Relaxed structures: HfSn3S7Te

In HfSn3S7Te, one Hf atom in 4 was replaced by Sc or In. All runs used one cell of 48 atoms, in which the atoms and the lattice relaxed.

HfSn3S7Te (P3m1), relaxed in r2SCAN+D3(BJ):
{"group": "P3m1", "cell": {"a": 3.699, "c": 24.256}, "sites": [["Hf", "1c", "2/3", "1/3", 0.4317], ["S", "1a", 0, 0, 0.0061], ["S", "1a", 0, 0, 0.2493], ["S", "1a", 0, 0, 0.4897], ["S", "1b", "1/3", "2/3", 0.3739], ["S", "1b", "1/3", "2/3", 0.8863], ["S", "1c", "2/3", "1/3", 0.1299], ["S", "1c", "2/3", "1/3", 0.6159], ["Sn", "1b", "1/3", "2/3", 0.1896], ["Sn", "1b", "1/3", "2/3", 0.6757], ["Sn", "1c", "2/3", "1/3", 0.9465], ["Te", "1a", 0, 0, 0.7555]]}

HfSn3S7Te (P3m1), relaxed in rVV10:
{"group": "P3m1", "cell": {"a": 3.757, "c": 24.148}, "sites": [["Hf", "1c", "2/3", "1/3", 0.4306], ["S", "1a", 0, 0, 0.0096], ["S", "1a", 0, 0, 0.2508], ["S", "1a", 0, 0, 0.4892], ["S", "1b", "1/3", "2/3", 0.3722], ["S", "1b", "1/3", "2/3", 0.8859], ["S", "1c", "2/3", "1/3", 0.1278], ["S", "1c", "2/3", "1/3", 0.6125], ["Sn", "1b", "1/3", "2/3", 0.1893], ["Sn", "1b", "1/3", "2/3", 0.6738], ["Sn", "1c", "2/3", "1/3", 0.9483], ["Te", "1a", 0, 0, 0.7601]]}

HfSn3S7Te (P3m1), relaxed in HSE06+D3(BJ):
{"group": "P3m1", "cell": {"a": 3.66, "c": 23.373}, "sites": [["Hf", "1c", "2/3", "1/3", 0.5678], ["S", "1a", 0, 0, 0.5073], ["S", "1a", 0, 0, 0.7493], ["S", "1a", 0, 0, 0.993], ["S", "1b", "1/3", "2/3", 0.1164], ["S", "1b", "1/3", "2/3", 0.6283], ["S", "1c", "2/3", "1/3", 0.3852], ["S", "1c", "2/3", "1/3", 0.8723], ["Sn", "1b", "1/3", "2/3", 0.3236], ["Sn", "1b", "1/3", "2/3", 0.8108], ["Sn", "1c", "2/3", "1/3", 0.0543], ["Te", "1a", 0, 0, 0.2416]]}

Sc substituting for Hf in HfSn3S7Te (P3m1), 1 in 4, relaxed in r2SCAN+D3(BJ):
{"group": "P3m1", "cell": {"a": 7.397, "c": 23.966}, "sites": [["Hf", "3d", 0.5001, 0.0002, 0.5665], ["S", "1a", 0, 0, 0.3895], ["S", "1a", 0, 0, 0.8688], ["S", "1b", "1/3", "2/3", 0.1143], ["S", "1b", "1/3", "2/3", 0.6252], ["S", "1c", "2/3", "1/3", 0.5065], ["S", "1c", "2/3", "1/3", 0.7479], ["S", "1c", "2/3", "1/3", 0.9932], ["S", "3d", 0, 0.5, 0.3894], ["S", "3d", 0.0001, 0.5, 0.8688], ["S", "3d", 0.1666, 0.3333, 0.7479], ["S", "3d", 0.1667, 0.3333, 0.9932], ["S", "3d", 0.1693, 0.3387, 0.5072], ["S", "3d", 0.3333, 0.1667, 0.1143], ["S", "3d", 0.3379, 0.169, 0.6241], ["Sc", "1a", 0, 0, 0.5659], ["Sn", "1a", 0, 0, 0.0531], ["Sn", "1b", "1/3", "2/3", 0.3298], ["Sn", "1b", "1/3", "2/3", 0.8079], ["Sn", "3d", 0, 0.5, 0.0531], ["Sn", "3d", 0.3333, 0.1667, 0.3298], ["Sn", "3d", 0.3334, 0.1667, 0.8079], ["Te", "1c", "2/3", "1/3", 0.2477], ["Te", "3d", 0.1667, 0.3334, 0.2478]]}

Sc substituting for Hf in HfSn3S7Te (P3m1), 1 in 4, relaxed in rVV10:
{"group": "P3m1", "cell": {"a": 7.527, "c": 23.799}, "sites": [["Hf", "3d", 0.5001, 0.0003, 0.5675], ["S", "1a", 0, 0, 0.3916], ["S", "1a", 0, 0, 0.8712], ["S", "1b", "1/3", "2/3", 0.1159], ["S", "1b", "1/3", "2/3", 0.6268], ["S", "1c", "2/3", "1/3", 0.5067], ["S", "1c", "2/3", "1/3", 0.7466], ["S", "1c", "2/3", "1/3", 0.9906], ["S", "3d", 0.0001, 0.5, 0.8713], ["S", "3d", 0.0003, 0.5002, 0.3914], ["S", "3d", 0.1666, 0.3332, 0.7467], ["S", "3d", 0.1667, 0.3333, 0.9906], ["S", "3d", 0.1691, 0.3383, 0.5077], ["S", "3d", 0.3333, 0.1666, 0.1158], ["S", "3d", 0.3376, 0.1688, 0.6256], ["Sc", "1a", 0, 0, 0.5668], ["Sn", "1a", 0, 0, 0.0524], ["Sn", "1b", "1/3", "2/3", 0.33], ["Sn", "1b", "1/3", "2/3", 0.8086], ["Sn", "3d", 0, 0.5, 0.0524], ["Sn", "3d", 0.3333, 0.1666, 0.3302], ["Sn", "3d", 0.3334, 0.1667, 0.8085], ["Te", "1c", "2/3", "1/3", 0.2424], ["Te", "3d", 0.1665, 0.333, 0.2425]]}

Sc substituting for Hf in HfSn3S7Te (P3m1), 1 in 4, relaxed in HSE06+D3(BJ):
{"group": "P3m1", "cell": {"a": 7.317, "c": 23.101}, "sites": [["Hf", "3d", 0.5002, 0.0003, 0.5659], ["S", "1a", 0, 0, 0.3908], ["S", "1a", 0, 0, 0.8711], ["S", "1b", "1/3", "2/3", 0.1172], ["S", "1b", "1/3", "2/3", 0.627], ["S", "1c", "2/3", "1/3", 0.503], ["S", "1c", "2/3", "1/3", 0.7466], ["S", "1c", "2/3", "1/3", 0.9923], ["S", "3d", 0.0001, 0.5, 0.8712], ["S", "3d", 0.0001, 0.5001, 0.3906], ["S", "3d", 0.1666, 0.3333, 0.7466], ["S", "3d", 0.1667, 0.3334, 0.9923], ["S", "3d", 0.169, 0.338, 0.5037], ["S", "3d", 0.3333, 0.1667, 0.1172], ["S", "3d", 0.3367, 0.1684, 0.6258], ["Sc", "1a", 0, 0, 0.5649], ["Sn", "1a", 0, 0, 0.054], ["Sn", "1b", "1/3", "2/3", 0.3295], ["Sn", "1b", "1/3", "2/3", 0.8083], ["Sn", "3d", 0.3333, 0.1667, 0.3295], ["Sn", "3d", 0.3335, 0.1667, 0.8082], ["Sn", "3d", 0.5, 0, 0.054], ["Te", "1c", "2/3", "1/3", 0.2451], ["Te", "3d", 0.1667, 0.3334, 0.2452]]}

In substituting for Hf in HfSn3S7Te (P3m1), 1 in 4, relaxed in r2SCAN+D3(BJ):
{"group": "P3m1", "cell": {"a": 7.406, "c": 23.978}, "sites": [["Hf", "3d", 0.5003, 0.0006, 0.5661], ["In", "1a", 0, 0, 0.5641], ["S", "1a", 0, 0, 0.3896], ["S", "1a", 0, 0, 0.8691], ["S", "1b", "1/3", "2/3", 0.1143], ["S", "1b", "1/3", "2/3", 0.6245], ["S", "1c", "2/3", "1/3", 0.5061], ["S", "1c", "2/3", "1/3", 0.7485], ["S", "1c", "2/3", "1/3", 0.9934], ["S", "3d", 0, 0.5, 0.8691], ["S", "3d", 0.1667, 0.3334, 0.9934], ["S", "3d", 0.1667, 0.3334, 0.7485], ["S", "3d", 0.1719, 0.3439, 0.5053], ["S", "3d", 0.3333, 0.1666, 0.1143], ["S", "3d", 0.3416, 0.1708, 0.6244], ["S", "3d", 0.5001, 0.0002, 0.3895], ["Sn", "1a", 0, 0, 0.0532], ["Sn", "1b", "1/3", "2/3", 0.3302], ["Sn", "1b", "1/3", "2/3", 0.8084], ["Sn", "3d", 0, 0.5, 0.0532], ["Sn", "3d", 0.3334, 0.1667, 0.8083], ["Sn", "3d", 0.3334, 0.1667, 0.33], ["Te", "1c", "2/3", "1/3", 0.2476], ["Te", "3d", 0.1668, 0.3336, 0.2481]]}

In substituting for Hf in HfSn3S7Te (P3m1), 1 in 4, relaxed in rVV10:
{"group": "P3m1", "cell": {"a": 7.542, "c": 23.786}, "sites": [["Hf", "3d", 0.5003, 0.0007, 0.5673], ["In", "1a", 0, 0, 0.5652], ["S", "1a", 0, 0, 0.3917], ["S", "1a", 0, 0, 0.8715], ["S", "1b", "1/3", "2/3", 0.1159], ["S", "1b", "1/3", "2/3", 0.6263], ["S", "1c", "2/3", "1/3", 0.5064], ["S", "1c", "2/3", "1/3", 0.7472], ["S", "1c", "2/3", "1/3", 0.9907], ["S", "3d", 0.0001, 0.5001, 0.8716], ["S", "3d", 0.1667, 0.3333, 0.7471], ["S", "3d", 0.1667, 0.3334, 0.9907], ["S", "3d", 0.1728, 0.3455, 0.5055], ["S", "3d", 0.3332, 0.1666, 0.1159], ["S", "3d", 0.3434, 0.1717, 0.6264], ["S", "3d", 0.5001, 0.0001, 0.3915], ["Sn", "1a", 0, 0, 0.0525], ["Sn", "1b", "1/3", "2/3", 0.3303], ["Sn", "1b", "1/3", "2/3", 0.8089], ["Sn", "3d", 0, 0.5, 0.0525], ["Sn", "3d", 0.3334, 0.1667, 0.3304], ["Sn", "3d", 0.3334, 0.1667, 0.8089], ["Te", "1c", "2/3", "1/3", 0.2422], ["Te", "3d", 0.1666, 0.3331, 0.2426]]}

In substituting for Hf in HfSn3S7Te (P3m1), 1 in 4, relaxed in HSE06+D3(BJ):
{"group": "P3m1", "cell": {"a": 7.325, "c": 23.115}, "sites": [["Hf", "3d", 0.5003, 0.0007, 0.5656], ["In", "1a", 0, 0, 0.5635], ["S", "1a", 0, 0, 0.3909], ["S", "1a", 0, 0, 0.8714], ["S", "1b", "1/3", "2/3", 0.1171], ["S", "1b", "1/3", "2/3", 0.6265], ["S", "1c", "2/3", "1/3", 0.5027], ["S", "1c", "2/3", "1/3", 0.7472], ["S", "1c", "2/3", "1/3", 0.9925], ["S", "3d", 0.1667, 0.3334, 0.7472], ["S", "3d", 0.1667, 0.3334, 0.9925], ["S", "3d", 0.1715, 0.343, 0.5019], ["S", "3d", 0.3332, 0.1666, 0.1171], ["S", "3d", 0.3405, 0.1703, 0.6263], ["S", "3d", 0.5, 0, 0.8715], ["S", "3d", 0.5001, 0.0001, 0.3906], ["Sn", "1a", 0, 0, 0.054], ["Sn", "1b", "1/3", "2/3", 0.3297], ["Sn", "1b", "1/3", "2/3", 0.8087], ["Sn", "3d", 0, 0.5, 0.0541], ["Sn", "3d", 0.3333, 0.1667, 0.3297], ["Sn", "3d", 0.3334, 0.1667, 0.8086], ["Te", "1c", "2/3", "1/3", 0.2449], ["Te", "3d", 0.1668, 0.3336, 0.2454]]}
